Relaxed structures: Mg3Zn2Se2Te3

In Mg3Zn2Se2Te3, every Zn atom was replaced by Be or Hg. Each began in the structure of Mg3Zn2Se2Te3, and the atoms and the lattice relaxed within its symmetry.

Mg3Zn2Se2Te3 (Imm2), relaxed in PBEsol (VASP):
{"group": "Imm2", "cell": {"a": 4.291, "b": 4.316, "c": 30.739}, "sites": [["Mg", "2a", 0, 0, 0.1844], ["Mg", "2a", 0, 0, 0.4082], ["Mg", "2a", 0, 0, 0.7962], ["Se", "2b", 0, 0.5, 0.1381], ["Se", "2b", 0, 0.5, 0.5554], ["Te", "2b", 0, 0.5, 0.3526], ["Te", "2b", 0, 0.5, 0.7406], ["Te", "2b", 0, 0.5, 0.9647], ["Zn", "2a", 0, 0, 0.0133], ["Zn", "2a", 0, 0, 0.5964]]}

Mg3Zn2Se2Te3 (Imm2), relaxed in optPBE-vdW (VASP):
{"group": "Imm2", "cell": {"a": 4.375, "b": 4.389, "c": 31.075}, "sites": [["Mg", "2b", 0, 0.5, 0.1858], ["Mg", "2b", 0, 0.5, 0.4071], ["Mg", "2b", 0, 0.5, 0.7962], ["Se", "2a", 0, 0, 0.1401], ["Se", "2a", 0, 0, 0.5553], ["Te", "2a", 0, 0, 0.352], ["Te", "2a", 0, 0, 0.7412], ["Te", "2a", 0, 0, 0.9627], ["Zn", "2b", 0, 0.5, 0.0122], ["Zn", "2b", 0, 0.5, 0.5974]]}

Mg3Zn2Se2Te3 (Imm2), relaxed in vdW-DF-C09 (SIESTA):
{"group": "Imm2", "cell": {"a": 4.332, "b": 4.354, "c": 30.321}, "sites": [["Mg", "2b", 0, 0.5, 0.1835], ["Mg", "2b", 0, 0.5, 0.4089], ["Mg", "2b", 0, 0.5, 0.7959], ["Se", "2a", 0, 0, 0.1369], ["Se", "2a", 0, 0, 0.5558], ["Te", "2a", 0, 0, 0.3528], ["Te", "2a", 0, 0, 0.7399], ["Te", "2a", 0, 0, 0.9658], ["Zn", "2b", 0, 0.5, 0.0141], ["Zn", "2b", 0, 0.5, 0.5964]]}

Mg3Be2Se2Te3 (Imm2), relaxed in optPBE-vdW (VASP):
{"group": "Imm2", "cell": {"a": 4.16, "b": 4.189, "c": 30.794}, "sites": [["Be", "2b", 0, 0.5, 0.0169], ["Be", "2b", 0, 0.5, 0.5925], ["Mg", "2b", 0, 0.5, 0.1794], ["Mg", "2b", 0, 0.5, 0.4134], ["Mg", "2b", 0, 0.5, 0.7963], ["Se", "2a", 0, 0, 0.1297], ["Se", "2a", 0, 0, 0.5553], ["Te", "2a", 0, 0, 0.3553], ["Te", "2a", 0, 0, 0.7382], ["Te", "2a", 0, 0, 0.9729]]}

Mg3Be2Se2Te3 (Imm2), relaxed in r2SCAN (VASP):
{"group": "Imm2", "cell": {"a": 4.13, "b": 4.161, "c": 30.52}, "sites": [["Be", "2a", 0, 0, 0.0172], ["Be", "2a", 0, 0, 0.5926], ["Mg", "2a", 0, 0, 0.1792], ["Mg", "2a", 0, 0, 0.4134], ["Mg", "2a", 0, 0, 0.7962], ["Se", "2b", 0, 0.5, 0.1296], ["Se", "2b", 0, 0.5, 0.5555], ["Te", "2b", 0, 0.5, 0.3552], ["Te", "2b", 0, 0.5, 0.7381], ["Te", "2b", 0, 0.5, 0.973]]}

Mg3Hg2Se2Te3 (Imm2), relaxed in optPBE-vdW (VASP):
{"group": "Imm2", "cell": {"a": 4.553, "b": 4.562, "c": 31.74}, "sites": [["Hg", "2b", 0, 0.5, 0.3971], ["Hg", "2b", 0, 0.5, 0.9935], ["Mg", "2b", 0, 0.5, 0.2038], ["Mg", "2b", 0, 0.5, 0.5999], ["Mg", "2b", 0, 0.5, 0.8071], ["Se", "2a", 0, 0, 0.3483], ["Se", "2a", 0, 0, 0.945], ["Te", "2a", 0, 0, 0.1516], ["Te", "2a", 0, 0, 0.5484], ["Te", "2a", 0, 0, 0.7553]]}

Mg3Hg2Se2Te3 (Imm2), relaxed in r2SCAN (VASP):
{"group": "Imm2", "cell": {"a": 4.504, "b": 4.507, "c": 31.344}, "sites": [["Hg", "2a", 0, 0, 0.3977], ["Hg", "2a", 0, 0, 0.9927], ["Mg", "2a", 0, 0, 0.2039], ["Mg", "2a", 0, 0, 0.599], ["Mg", "2a", 0, 0, 0.8082], ["Se", "2b", 0, 0.5, 0.3497], ["Se", "2b", 0, 0.5, 0.9448], ["Te", "2b", 0, 0.5, 0.1512], ["Te", "2b", 0, 0.5, 0.5469], ["Te", "2b", 0, 0.5, 0.7559]]}

Mg3Hg2Se2Te3 (Imm2), relaxed in vdW-DF-C09 (SIESTA):
{"group": "Imm2", "cell": {"a": 4.49, "b": 4.496, "c": 30.834}, "sites": [["Hg", "2a", 0, 0, 0.3977], ["Hg", "2a", 0, 0, 0.9912], ["Mg", "2a", 0, 0, 0.2042], ["Mg", "2a", 0, 0, 0.5978], ["Mg", "2a", 0, 0, 0.8099], ["Se", "2b", 0, 0.5, 0.352], ["Se", "2b", 0, 0.5, 0.9444], ["Te", "2b", 0, 0.5, 0.1508], ["Te", "2b", 0, 0.5, 0.5447], ["Te", "2b", 0, 0.5, 0.7572]]}
